Computed properties of SbNi2GaO6 (R3)

The starting structure is a calculated one from the Alexandria database (agm004950076).

We optimised the atoms and lattice with plane-wave r2SCAN in our DFT code, keeping the symmetry. We then ran G0W0@r2SCAN (VASP) on the result. For comparison we relaxed it with PBEsol (our DFT code).

Computing times, on virtual CPUs of a shared AMD EPYC server
Method | k-points | One run
r2SCAN (our DFT code) | 7×7×7 | 2.5 min on 1 CPU
PBEsol (our DFT code) | 7×7×7 | 98 s on 1 CPU
r2SCAN (our DFT code, second run) | 7×7×7 | 87 s on 1 CPU
SCAN+rVV10 (VASP) | 7×7×7 | not given
CAM-B3LYP (VASP) | 3×3×3 | not given
HSE06 (our DFT code) | 3×3×3 | 80 s on 1 CPU
G0W0@r2SCAN (VASP) | 4×4×4 | not given
evGW0@r2SCAN (VASP) | 3×3×3 | not given
PBEsol+DMFT (w2dynamics) | 8×8×8 | not given
One run is the wall time to compute the 10-atom cell from scratch, at fixed geometry with those k-points, plus any analysis of its bands, orbitals and charges, which differs between methods. Semilocal runs correct the energies, forces and stresses of CAM-B3LYP (VASP) and HSE06 (our DFT code) for a coarse k-mesh, and a single run's time leaves them out. DMFT's k-points and times are for primitive cells, which can have fewer atoms, and one run covers its bands and all the iterations of its loop.

The G0W0@r2SCAN gap is rough, as its basis and k-mesh aren't fully converged. Spin-orbit coupling is left out of the properties listed below, though the crystal holds Sb. Bulk SbNi2GaO6 was computed with one antiparallel order, which can lower its symmetry. At its relaxed geometry under PBEsol, the parallel order ends about 75 meV per magnetic atom higher, and no other order was tried.

The crystal is trigonal (R3). Its primitive cell in extended XYZ format, in Å:
10
Lattice="2.5499 1.4722 4.5512 -2.5499 1.4722 4.5512 0 -2.9444 4.5512" pbc="T T T"
O 0.824 -1.303 5.422
O -1.541 -0.062 5.422
O 0.717 1.366 5.422
O -0.828 1.643 7.697
O 1.837 -0.105 7.697
O -1.009 -1.539 7.697
Ni 0 0 13.64
Ni 0 0 6.857
Ga 0 0 10.827
Sb 0 0 4.08

At 0 K, PBEsol finds no imaginary vibration at the zone centre.

Property | Method and value
Band gap (eV) | r2SCAN gives 1.50, G0W0@r2SCAN gives 2.62, PBEsol gives 0.23
Formation energy (eV/atom) | r2SCAN gives −1.537, PBEsol gives −1.248
Volume per atom (Å³) | r2SCAN gives 10.25, PBEsol gives 10.20
Bulk modulus (GPa) | r2SCAN gives 204, PBEsol gives 196

In r2SCAN the gap is nearly direct; the valence edge is mainly Ni d and O p. The self-consistent evGW0@r2SCAN in the program VASP gives a band gap of 3.03 eV. CAM-B3LYP typically makes a semiconductor's gap 2.5 eV too wide. The hybrid CAM-B3LYP in the program VASP disagrees on the band gap, giving 6.38 eV. Dynamical mean-field theory (PBEsol+DMFT in w2dynamics; U = 8.9 eV and J = 0.93 eV on Ni d; a static U of 8 eV on O p and 2 eV on Sb p) describes the paramagnet at 600 K. Such results depend on U and J, and a gap is typically 0.6 eV off. The paramagnet is an insulator, whose gap is set by a wide band with few states. It has a gap of about 2.5 eV and unscreened d moments of up to 1.9 μB.